Orthorhombic ZrTi2V2N5 from first principles

The starting structure is that of TiN (Fm-3m), with 1/5 of the Ti replaced by Zr and 2/5 of the Ti replaced by V in one ordered arrangement.

The geometry is from PBE (VASP, 520 eV cutoff) under symmetry constraints. Values from the machine-learned potential SevenNet-l3i5 follow a separate relaxation.

Computing times, on virtual CPUs of a shared server
Method | k-points | One run
PBE (VASP) | 10×10×10 | 3.3 min on 4 CPUs
SevenNet-l3i5 | n/a | 2.2 s on 1 CPU
One run is the wall time to compute the 10-atom cell from scratch, at fixed geometry with those k-points, plus any analysis of its bands, orbitals and charges, which differs between methods.

A machine-learned potential finds that this structure, once disturbed, distorts and gains at least 12 meV per atom. The density of states is a broadened average over interpolated bands, and can be 20% or more from the value at the Fermi level itself. The k-mesh alone can make changes of about 3% in the density of states, so its trend here is hardly resolved.

The crystal is orthorhombic (Immm). Its primitive cell in JSON:
{"lattice_angstrom": [[0.0, -3.0309, 0.0], [-4.3051, 0.0, 0.0], [2.1526, 1.5154, -7.5263]], "species": ["N", "N", "N", "N", "N", "Ti", "Ti", "V", "V", "Zr"], "fractional": [[0.798, 0.298, 0.5959], [0.202, 0.702, 0.4041], [0.6082, 0.1082, 0.2164], [0.0, 0.5, 0.0], [0.3918, 0.8918, 0.7836], [0.6077, 0.6077, 0.2154], [0.3923, 0.3923, 0.7846], [0.797, 0.797, 0.594], [0.203, 0.203, 0.406], [0.0, 0.0, 0.0]]}

At 0 K, SevenNet-l3i5 finds it unstable, with imaginary vibration at the zone centre (down to 119i cm⁻¹).

Method | Formation energy (eV/atom) | Volume per atom (Å³) | Density of states at E_F (states/eV per atom)
PBE | −1.393 | 9.82 | 0.61
SevenNet-l3i5 | −1.408 | 9.69 | n/a

It has no band gap in PBE, and the states at the Fermi level are mainly V d and Ti d. The tight-binding model GFN1-xTB disagrees on the volume per atom, giving 8.85 Å³.